Relaxed structures: EuPdPtAs2

Biaxial strain was applied to EuPdPtAs2 in the (001) plane. Positive strain is tensile. Indices refer to the conventional cell of the ordered crystal (P4/nmm). The atoms and the rest of the lattice relaxed, so that the only stress is the imposed one.

EuPdPtAs2 (P4/nmm), -3% biaxial strain in the (001) plane, spin-polarized, relaxed in PBE (VASP):
{"group": "P4/nmm", "origin": 2, "cell": {"a": 4.353, "c": 10.349}, "sites": [["As", "2b", 0.25, 0.75, 0.5], ["As", "2c", 0.25, 0.25, 0.8658], ["Eu", "2c", 0.25, 0.25, 0.2496], ["Pd", "2c", 0.25, 0.25, 0.6284], ["Pt", "2a", 0.25, 0.75, 0]]}

EuPdPtAs2 (P4/nmm), -1.5% biaxial strain in the (001) plane, spin-polarized, relaxed in PBE (VASP):
{"group": "P4/nmm", "origin": 2, "cell": {"a": 4.42, "c": 10.085}, "sites": [["As", "2b", 0.25, 0.75, 0.5], ["As", "2c", 0.25, 0.25, 0.8692], ["Eu", "2c", 0.25, 0.25, 0.2513], ["Pd", "2c", 0.25, 0.25, 0.6257], ["Pt", "2a", 0.25, 0.75, 0]]}

EuPdPtAs2 (P4/nmm), +1.5% biaxial strain in the (001) plane, spin-polarized, relaxed in PBE (VASP):
{"group": "P4/nmm", "origin": 2, "cell": {"a": 4.555, "c": 9.71}, "sites": [["As", "2b", 0.25, 0.75, 0.5], ["As", "2c", 0.25, 0.25, 0.8741], ["Eu", "2c", 0.25, 0.25, 0.2538], ["Pd", "2c", 0.25, 0.25, 0.62], ["Pt", "2a", 0.25, 0.75, 0]]}

EuPdPtAs2 (P4/nmm), +3% biaxial strain in the (001) plane, spin-polarized, relaxed in PBE (VASP):
{"group": "P4/nmm", "origin": 2, "cell": {"a": 4.622, "c": 9.54}, "sites": [["As", "2b", 0.25, 0.75, 0.5], ["As", "2c", 0.25, 0.25, 0.877], ["Eu", "2c", 0.25, 0.25, 0.2553], ["Pd", "2c", 0.25, 0.25, 0.6175], ["Pt", "2a", 0.25, 0.75, 0]]}

EuPdPtAs2 (P4/nmm), +3% biaxial strain in the (001) plane, other dimensions held, spin-polarized, relaxed in PBE (VASP):
{"group": "P4/nmm", "origin": 2, "cell": {"a": 4.622, "c": 9.888}, "sites": [["As", "2b", 0.25, 0.75, 0.5], ["As", "2c", 0.25, 0.25, 0.8757], ["Eu", "2c", 0.25, 0.25, 0.2528], ["Pd", "2c", 0.25, 0.25, 0.62], ["Pt", "2a", 0.25, 0.75, 0]]}
